Tetragonal IrNi from first principles

The starting structure is a calculated one from the Alexandria database (agm003190002).

How was it computed?
The geometry is from r2SCAN (our DFT code, 500 eV cutoff) under symmetry constraints. Values from the hybrid HSE06 (our DFT code) and PBEsol (our DFT code) follow a separate relaxation.

Computing times, on virtual CPUs of a shared AMD EPYC server
Method | k-points | One run
r2SCAN (our DFT code) | 13×13×13 | 42 s on 1 CPU
r2SCAN (VASP) | 13×13×13 | not given
PBEsol (our DFT code) | 13×13×13 | 28 s on 1 CPU
r2SCAN (our DFT code, second run) | 13×13×13 | 25 s on 1 CPU
r2SCAN-L (VASP) | 13×13×13 | not given
HSE06 (our DFT code) | 11×11×11 | 32 s on 8 CPUs
HISS (our DFT code) | 11×11×11 | 32 s on 8 CPUs
RPA@r2SCAN (VASP) | n/a | not given
PBEsol+DMFT (w2dynamics) | 18×18×18 | not given
One run is the wall time to compute the 4-atom cell from scratch, at fixed geometry with those k-points, plus any analysis of its bands, orbitals and charges, which differs between methods. The RPA's time for a cell covers about twenty starts of its program, on the primitive cell and several k-meshes, which count as one run. DMFT's k-points and times are for primitive cells, which can have fewer atoms, and one run covers its bands and all the iterations of its loop.

The properties listed below are for a state with no moment on Ni. HSE06 tends to make a metal's bands too wide and its moments too large, so a GGA is often nearer to measurement. The density of states is a broadened average over interpolated bands, and can be 20% or more from the value at the Fermi level itself.

Where are the atoms?
The crystal is tetragonal (I41/amd). Its primitive cell in POSCAR format:
IrNi
1.0
-1.8167 1.8167 3.7478
1.8167 -1.8167 3.7478
1.8167 1.8167 -3.7478
Ni Ir
2 2
Direct
0.25 0.75 0.5
0.5 0.5 0
0 0 0
0.75 0.25 0.5

What does the calculation predict?
Property | r2SCAN | HSE06 | PBEsol
Formation energy (eV/atom) | −0.018 | 0.076 | −0.035
Volume per atom (Å³) | 12.37 | 12.23 | 12.24
Bulk modulus (GPa) | 307 | 311 | 315
Density of states at E_F (states/eV per atom) | 1.05 | 0.71 | 1.08
Shear modulus (GPa) | 144 | 142 | 150
Debye temperature from elasticity (K) | 421 | 417 | 428

It has no band gap in r2SCAN, and the states at the Fermi level are mainly Ni d and Ir d. It has none in HSE06 or HISS either. The machine-learned potential SevenNet-0 disagrees on the shear modulus, giving 52 GPa. Dynamical mean-field theory (PBEsol+DMFT in w2dynamics; U = 8.5 eV and J = 0.93 eV on Ni d) describes the paramagnet at 600 K. Such results depend on U and J. The paramagnet is a Fermi liquid. It has a mass enhancement of 1.3 and no large unscreened d moment.

What is known of its stability?
At 0 K, PBEsol finds no imaginary vibration at the zone centre. The RPA's numerical error is about 5 meV per atom in a crystal with a clear gap and 15 in one without, or at times three times that, so it doesn't resolve smaller differences. Its formation energies count from magnetic elements whose own energies can be 0.1 to 0.2 eV per atom off. In RPA@r2SCAN (VASP), at the r2SCAN geometry, this crystal's formation energy from the elements is −0.009 eV/atom.